Relaxed structures: In2AlN3

In In2AlN3 at 8 GPa, every In atom was replaced by Ti, Ga or Y. Each began in the structure of In2AlN3, and the atoms and the lattice relaxed at 8 GPa within its symmetry.

In2AlN3 (P-3m1), at 8 GPa, relaxed in r2SCAN (VASP):
{"group": "P-3m1", "cell": {"a": 3.113, "c": 7.719}, "sites": [["Al", "1a", 0, 0, 0], ["In", "2d", "1/3", "2/3", 0.677], ["N", "1b", 0, 0, 0.5], ["N", "2d", "1/3", "2/3", 0.1403]]}

In2AlN3 (P-3m1), at 8 GPa, relaxed in r2SCAN+rVV10 (VASP):
{"group": "P-3m1", "cell": {"a": 3.108, "c": 7.709}, "sites": [["Al", "1a", 0, 0, 0], ["In", "2d", "1/3", "2/3", 0.677], ["N", "1b", 0, 0, 0.5], ["N", "2d", "1/3", "2/3", 0.1403]]}

Ti2AlN3 (P-3m1), at 8 GPa, relaxed in r2SCAN (VASP):
{"group": "P-3m1", "cell": {"a": 2.923, "c": 7.221}, "sites": [["Al", "1a", 0, 0, 0], ["N", "1b", 0, 0, 0.5], ["N", "2d", "1/3", "2/3", 0.1544], ["Ti", "2d", "1/3", "2/3", 0.6622]]}

Ti2AlN3 (P-3m1), at 8 GPa, relaxed in PBE (VASP):
{"group": "P-3m1", "cell": {"a": 2.933, "c": 7.247}, "sites": [["Al", "1a", 0, 0, 0], ["N", "1b", 0, 0, 0.5], ["N", "2d", "1/3", "2/3", 0.1551], ["Ti", "2d", "1/3", "2/3", 0.6617]]}

Ti2AlN3 (P-3m1), at 8 GPa, relaxed in r2SCAN+rVV10 (VASP):
{"group": "P-3m1", "cell": {"a": 2.919, "c": 7.212}, "sites": [["Al", "1a", 0, 0, 0], ["N", "1b", 0, 0, 0.5], ["N", "2d", "1/3", "2/3", 0.1544], ["Ti", "2d", "1/3", "2/3", 0.6623]]}

Ga2AlN3 (P-3m1), at 8 GPa, relaxed in r2SCAN (VASP):
{"group": "P-3m1", "cell": {"a": 2.915, "c": 7.146}, "sites": [["Al", "1a", 0, 0, 0], ["Ga", "2d", "1/3", "2/3", 0.67], ["N", "1b", 0, 0, 0.5], ["N", "2d", "1/3", "2/3", 0.1578]]}

Ga2AlN3 (P-3m1), at 8 GPa, relaxed in r2SCAN+rVV10 (VASP):
{"group": "P-3m1", "cell": {"a": 2.909, "c": 7.136}, "sites": [["Al", "1a", 0, 0, 0], ["Ga", "2d", "1/3", "2/3", 0.6698], ["N", "1b", 0, 0, 0.5], ["N", "2d", "1/3", "2/3", 0.158]]}

Y2AlN3 (P-3m1), at 8 GPa, relaxed in r2SCAN (VASP):
{"group": "P-3m1", "cell": {"a": 3.253, "c": 7.867}, "sites": [["Al", "1a", 0, 0, 0], ["N", "1b", 0, 0, 0.5], ["N", "2d", "1/3", "2/3", 0.1382], ["Y", "2d", "1/3", "2/3", 0.6825]]}

Y2AlN3 (P-3m1), at 8 GPa, relaxed in r2SCAN+rVV10 (VASP):
{"group": "P-3m1", "cell": {"a": 3.248, "c": 7.855}, "sites": [["Al", "1a", 0, 0, 0], ["N", "1b", 0, 0, 0.5], ["N", "2d", "1/3", "2/3", 0.1381], ["Y", "2d", "1/3", "2/3", 0.6825]]}
